Relaxed structures: BN

Biaxial strain was applied to BN in the (001) plane. Positive strain is tensile. The atoms and the rest of the lattice relaxed, so that the only stress is the imposed one.

BN (F-43m), -0.5% biaxial strain in the (001) plane, relaxed in PBEsol (Quantum ESPRESSO):
{"group": "I-4m2", "cell": {"a": 2.538, "c": 3.616}, "sites": [["B", "2a", 0, 0, 0], ["N", "2c", 0, 0.5, 0.25]]}

BN (F-43m), -0.5% biaxial strain in the (001) plane, relaxed in PBE+D3(BJ) (VASP):
{"group": "I-4m2", "cell": {"a": 2.538, "c": 3.616}, "sites": [["B", "2a", 0, 0, 0], ["N", "2c", 0, 0.5, 0.25]]}

BN (F-43m), -0.5% biaxial strain in the (001) plane, relaxed in PBEsol+D3(BJ) (SIESTA):
{"group": "I-4m2", "cell": {"a": 2.536, "c": 3.613}, "sites": [["B", "2a", 0, 0, 0], ["N", "2c", 0, 0.5, 0.25]]}

BN (F-43m), +0.5% biaxial strain in the (001) plane, relaxed in PBEsol (Quantum ESPRESSO):
{"group": "I-4m2", "cell": {"a": 2.564, "c": 3.599}, "sites": [["B", "2a", 0, 0, 0], ["N", "2d", 0, 0.5, 0.75]]}

BN (F-43m), +0.5% biaxial strain in the (001) plane, relaxed in PBE+D3(BJ) (VASP):
{"group": "I-4m2", "cell": {"a": 2.564, "c": 3.6}, "sites": [["B", "2a", 0, 0, 0], ["N", "2c", 0, 0.5, 0.25]]}

BN (F-43m), +0.5% biaxial strain in the (001) plane, relaxed in PBEsol+D3(BJ) (SIESTA):
{"group": "I-4m2", "cell": {"a": 2.562, "c": 3.596}, "sites": [["B", "2a", 0, 0, 0], ["N", "2d", 0, 0.5, 0.75]]}

BN (F-43m), +1% biaxial strain in the (001) plane, relaxed in PBE+D3(BJ) (VASP):
{"group": "I-4m2", "cell": {"a": 2.576, "c": 3.591}, "sites": [["B", "2a", 0, 0, 0], ["N", "2c", 0, 0.5, 0.25]]}

BN (F-43m), +1% biaxial strain in the (001) plane, relaxed in PBEsol+D3(BJ) (SIESTA):
{"group": "I-4m2", "cell": {"a": 2.574, "c": 3.588}, "sites": [["B", "2a", 0, 0, 0], ["N", "2c", 0, 0.5, 0.25]]}

BN (F-43m), +1% biaxial strain in the (001) plane, other dimensions held, relaxed in PBEsol (Quantum ESPRESSO):
{"group": "I-4m2", "cell": {"a": 2.576, "c": 3.607}, "sites": [["B", "2a", 0, 0, 0], ["N", "2d", 0, 0.5, 0.75]]}

BN (F-43m), +1% biaxial strain in the (001) plane, other dimensions held, relaxed in PBE+D3(BJ) (VASP):
{"group": "I-4m2", "cell": {"a": 2.576, "c": 3.608}, "sites": [["B", "2a", 0, 0, 0], ["N", "2c", 0, 0.5, 0.25]]}

BN (F-43m), +1% biaxial strain in the (001) plane, other dimensions held, relaxed in PBEsol+D3(BJ) (SIESTA):
{"group": "I-4m2", "cell": {"a": 2.574, "c": 3.605}, "sites": [["B", "2a", 0, 0, 0], ["N", "2c", 0, 0.5, 0.25]]}
